Relaxed structures: Pb2ZrTiO6

In Pb2ZrTiO6, every Pb atom was replaced by Sr or Ba. Each began in the structure of Pb2ZrTiO6, and the atoms and the lattice relaxed within its symmetry.

Ba2ZrTiO6 (I4mm), held on the lattice of Pb2ZrTiO6, relaxed in PBEsol (VASP):
{"group": "I4mm", "cell": {"a": 5.669, "c": 8.297}, "sites": [["Ba", "4b", 0, 0.5, 0.0186], ["O", "2a", 0, 0, 0.0255], ["O", "2a", 0, 0, 0.5133], ["O", "8c", 0.2422, 0.2422, 0.2694], ["Ti", "2a", 0, 0, 0.2682], ["Zr", "2a", 0, 0, 0.7684]]}
